Relaxed structures: Cu2CdGeS4

In Cu2CdGeS4, one Ge atom in 4 was replaced by B or Si. All runs used one cell of 32 atoms, in which the atoms and the lattice relaxed.

Cu2CdGeS4 (I-42m), relaxed in SG4 (VASP):
{"group": "I-42m", "cell": {"a": 5.456, "c": 10.382}, "sites": [["Cd", "2a", 0, 0, 0], ["Cu", "4d", 0, 0.5, 0.25], ["Ge", "2b", 0, 0, 0.5], ["S", "8i", 0.2278, 0.2278, 0.6353]]}

B substituting for Ge in Cu2CdGeS4 (I-42m), 1 in 4, relaxed in r2SCAN (VASP):
{"group": "I-4m2", "cell": {"a": 7.693, "c": 20.685}, "sites": [["B", "2b", 0, 0, 0.5], ["Cd", "4e", 0, 0, 0.2454], ["Cd", "4f", 0, 0.5, 0.5038], ["Cu", "16j", 0.2395, 0.2437, 0.6203], ["Ge", "2a", 0, 0, 0], ["Ge", "2c", 0, 0.5, 0.25], ["Ge", "2d", 0, 0.5, 0.75], ["S", "8i", 0, 0.2026, 0.5575], ["S", "8i", 0, 0.2278, 0.0672], ["S", "8i", 0, 0.2694, 0.3167], ["S", "8i", 0, 0.2778, 0.8206]]}

B substituting for Ge in Cu2CdGeS4 (I-42m), 1 in 4, relaxed in PBEsol (VASP):
{"group": "I-4m2", "cell": {"a": 7.624, "c": 20.609}, "sites": [["B", "2b", 0, 0, 0.5], ["Cd", "4e", 0, 0, 0.2452], ["Cd", "4f", 0, 0.5, 0.5035], ["Cu", "16j", 0.2396, 0.2441, 0.6205], ["Ge", "2a", 0, 0, 0], ["Ge", "2c", 0, 0.5, 0.25], ["Ge", "2d", 0, 0.5, 0.75], ["S", "8i", 0, 0.2032, 0.5577], ["S", "8i", 0, 0.2298, 0.068], ["S", "8i", 0, 0.2671, 0.3174], ["S", "8i", 0, 0.2762, 0.8216]]}

B substituting for Ge in Cu2CdGeS4 (I-42m), 1 in 4, relaxed in SG4 (VASP):
{"group": "I-4m2", "cell": {"a": 7.624, "c": 20.518}, "sites": [["B", "2b", 0, 0, 0.5], ["Cd", "4e", 0, 0, 0.245], ["Cd", "4f", 0, 0.5, 0.5038], ["Cu", "16j", 0.2393, 0.2441, 0.6204], ["Ge", "2a", 0, 0, 0], ["Ge", "2c", 0, 0.5, 0.25], ["Ge", "2d", 0, 0.5, 0.75], ["S", "8i", 0, 0.2024, 0.5576], ["S", "8i", 0, 0.2294, 0.068], ["S", "8i", 0, 0.2675, 0.3174], ["S", "8i", 0, 0.2768, 0.8217]]}

Si substituting for Ge in Cu2CdGeS4 (I-42m), 1 in 4, relaxed in r2SCAN (VASP):
{"group": "I-4m2", "cell": {"a": 7.766, "c": 20.819}, "sites": [["Cd", "4e", 0, 0, 0.2477], ["Cd", "4f", 0, 0.5, 0.5001], ["Cu", "16j", 0.2476, 0.2488, 0.3757], ["Ge", "2a", 0, 0, 0], ["Ge", "2c", 0, 0.5, 0.25], ["Ge", "2d", 0, 0.5, 0.75], ["S", "8i", 0, 0.2181, 0.5637], ["S", "8i", 0, 0.2267, 0.067], ["S", "8i", 0, 0.2718, 0.3165], ["S", "8i", 0, 0.2758, 0.8183], ["Si", "2b", 0, 0, 0.5]]}

Si substituting for Ge in Cu2CdGeS4 (I-42m), 1 in 4, relaxed in PBEsol (VASP):
{"group": "I-4m2", "cell": {"a": 7.702, "c": 20.756}, "sites": [["Cd", "4e", 0, 0, 0.2478], ["Cd", "4f", 0, 0.5, 0.0001], ["Cu", "16j", 0.2479, 0.2484, 0.3758], ["Ge", "2a", 0, 0, 0], ["Ge", "2c", 0, 0.5, 0.25], ["Ge", "2d", 0, 0.5, 0.75], ["S", "8i", 0, 0.2202, 0.5644], ["S", "8i", 0, 0.2284, 0.0678], ["S", "8i", 0, 0.2699, 0.3173], ["S", "8i", 0, 0.2738, 0.8191], ["Si", "2b", 0, 0, 0.5]]}

Si substituting for Ge in Cu2CdGeS4 (I-42m), 1 in 4, relaxed in SG4 (VASP):
{"group": "I-4m2", "cell": {"a": 7.702, "c": 20.646}, "sites": [["Cd", "4e", 0, 0, 0.2476], ["Cd", "4f", 0, 0.5, 0.0001], ["Cu", "16j", 0.2477, 0.2482, 0.3759], ["Ge", "2a", 0, 0, 0], ["Ge", "2c", 0, 0.5, 0.25], ["Ge", "2d", 0, 0.5, 0.75], ["S", "8i", 0, 0.2197, 0.5643], ["S", "8i", 0, 0.2279, 0.0679], ["S", "8i", 0, 0.2703, 0.3172], ["S", "8i", 0, 0.2745, 0.8192], ["Si", "2b", 0, 0, 0.5]]}
